Relaxed structures: Fe3Pt6Ni2Ag

Biaxial strain was applied to Fe3Pt6Ni2Ag in the (010) plane. Positive strain is tensile. Indices refer to the conventional cell of the ordered crystal (C2/m). On the tetragonal axes of the simpler crystal in which Ag and Ni aren't told apart, (010) is of the type {110}. The atoms and the rest of the lattice relaxed, so that the only stress is the imposed one.

Fe3Pt6Ni2Ag (C2/m), -2.4% biaxial strain in the (010) plane, spin-polarized, relaxed in PBE (VASP):
{"group": "C2/m", "cell": {"a": 9.104, "b": 5.667, "c": 6.498, "beta": 92.43}, "sites": [["Ag", "2c", 0, 0, 0.5], ["Fe", "2d", 0, 0.5, 0.5], ["Fe", "4i", 0.167, 0, 0.1611], ["Ni", "4i", 0.1637, 0.5, 0.1749], ["Pt", "4f", 0.25, 0.25, 0.5], ["Pt", "8j", 0.0895, 0.2557, 0.8424]]}

Fe3Pt6Ni2Ag (C2/m), -1.2% biaxial strain in the (010) plane, spin-polarized, relaxed in PBE (VASP):
{"group": "C2/m", "cell": {"a": 9.216, "b": 5.594, "c": 6.578, "beta": 92.43}, "sites": [["Ag", "2c", 0, 0, 0.5], ["Fe", "2d", 0, 0.5, 0.5], ["Fe", "4i", 0.1677, 0, 0.162], ["Ni", "4i", 0.1632, 0.5, 0.1749], ["Pt", "4f", 0.25, 0.25, 0.5], ["Pt", "8j", 0.0894, 0.2545, 0.8428]]}

Fe3Pt6Ni2Ag (C2/m), +1.2% biaxial strain in the (010) plane, spin-polarized, relaxed in PBE (VASP):
{"group": "C2/m", "cell": {"a": 9.44, "b": 5.486, "c": 6.738, "beta": 92.43}, "sites": [["Ag", "2c", 0, 0, 0.5], ["Fe", "2d", 0, 0.5, 0.5], ["Fe", "4i", 0.169, 0, 0.1629], ["Ni", "4i", 0.1628, 0.5, 0.1751], ["Pt", "4f", 0.25, 0.25, 0.5], ["Pt", "8j", 0.0892, 0.2531, 0.8435]]}

Fe3Pt6Ni2Ag (C2/m), +2.4% biaxial strain in the (010) plane, spin-polarized, relaxed in PBE (VASP):
{"group": "C2/m", "cell": {"a": 9.552, "b": 5.443, "c": 6.818, "beta": 92.43}, "sites": [["Ag", "2b", 0, 0.5, 0], ["Fe", "2a", 0, 0, 0], ["Fe", "4i", 0.1698, 0.5, 0.6631], ["Ni", "4i", 0.1628, 0, 0.6752], ["Pt", "4e", 0.25, 0.25, 0], ["Pt", "8j", 0.089, 0.2474, 0.3439]]}

Fe3Pt6Ni2Ag (C2/m), +2.4% biaxial strain in the (010) plane, other dimensions held, spin-polarized, relaxed in PBE (VASP):
{"group": "C2/m", "cell": {"a": 9.552, "b": 5.536, "c": 6.818, "beta": 92.43}, "sites": [["Ag", "2c", 0, 0, 0.5], ["Fe", "2d", 0, 0.5, 0.5], ["Fe", "4i", 0.1701, 0, 0.1622], ["Ni", "4i", 0.1629, 0.5, 0.1753], ["Pt", "4f", 0.25, 0.25, 0.5], ["Pt", "8j", 0.0893, 0.2531, 0.844]]}
